Relaxed structures: InGa2As3

Films of InGa2As3 with (010) faces were cut to different thicknesses. Each has the bulk's composition, and bare surfaces. Indices refer to the conventional cell of the ordered crystal (Imm2). On the cubic axes of the simpler crystal in which Ga and In aren't told apart, (010) is of the type {110}. The in-plane lattice was held at the bulk's, and all atoms relaxed.

The (010) surface of InGa2As3 (Imm2), 6.2 Å film, relaxed in r2SCAN (VASP):
6
Lattice="5.8245 0 0 0 4.1029 0 0 0 17.3601" pbc="T T F"
As 4.3 0 6.303
Ga 3.144 2.051 6.975
In 5.566 0 8.68
As 1.389 2.051 8.68
Ga 3.144 2.051 10.385
As 4.3 0 11.057

The (010) surface of InGa2As3 (Imm2), 12.5 Å film, relaxed in r2SCAN (VASP):
12
Lattice="5.8245 0 0 0 4.1029 0 0 0 23.6074" pbc="T T F"
As 4.353 0 6.318
Ga 3.246 2.051 7.073
In 5.709 0 8.611
As 1.5 2.051 8.758
As 4.216 0 10.828
Ga 2.818 2.051 10.85
Ga 5.73 0 12.757
As 1.304 2.051 12.78
As 4.412 0 14.85
In 2.797 2.051 14.996
Ga 0.334 0 16.534
As 1.441 2.051 17.29

The (010) surface of InGa2As3 (Imm2), 18.7 Å film, relaxed in r2SCAN (VASP):
18
Lattice="5.8245 0 0 0 4.1029 0 0 0 29.8547" pbc="T T F"
As 4.39 0 6.363
Ga 3.278 2.051 7.109
In 5.737 0 8.663
As 1.53 2.051 8.788
As 4.247 0 10.886
Ga 2.85 2.051 10.873
Ga 5.755 0 12.83
As 1.317 2.051 12.783
As 4.467 0 14.927
In 2.852 2.051 14.927
Ga 5.755 0 17.024
As 1.317 2.051 17.072
As 4.247 0 18.969
Ga 2.85 2.051 18.981
As 1.53 2.051 21.067
In 5.737 0 21.191
Ga 3.278 2.051 22.746
As 4.39 0 23.491
